Relaxed structures: Li2TaNbO6

In Li2TaNbO6, one Li atom in 8 (site 1 of 2) was replaced by Na, Zn or Cd. All runs used one cell of 40 atoms, in which the atoms and the lattice relaxed.

Cd substituting for Li (site 1 of 2) in Li2TaNbO6 (R3), 1 in 8, relaxed in PBE (Quantum ESPRESSO):
{"group": "R3", "cell": {"a": 10.528, "c": 13.954}, "sites": [["Cd", "3a", 0, 0, 0.7398], ["Li", "3a", 0, 0, 0.2151], ["Li", "9b", 0.0006, 0.4979, 0.7258], ["Li", "9b", 0.1641, 0.3334, 0.5558], ["Nb", "3a", 0, 0, 0.0003], ["Nb", "9b", 0.0092, 0.5038, 0.006], ["O", "9b", 0.0249, 0.6675, 0.4315], ["O", "9b", 0.0265, 0.8575, 0.9287], ["O", "9b", 0.0271, 0.1684, 0.4335], ["O", "9b", 0.0309, 0.3593, 0.9341], ["O", "9b", 0.1333, 0.4603, 0.4361], ["O", "9b", 0.1477, 0.6708, 0.9316], ["O", "9b", 0.1604, 0.0201, 0.0983], ["O", "9b", 0.1665, 0.1392, 0.5998], ["Ta", "3a", 0, 0, 0.5097], ["Ta", "9b", 0.1696, 0.8275, 0.8388]]}
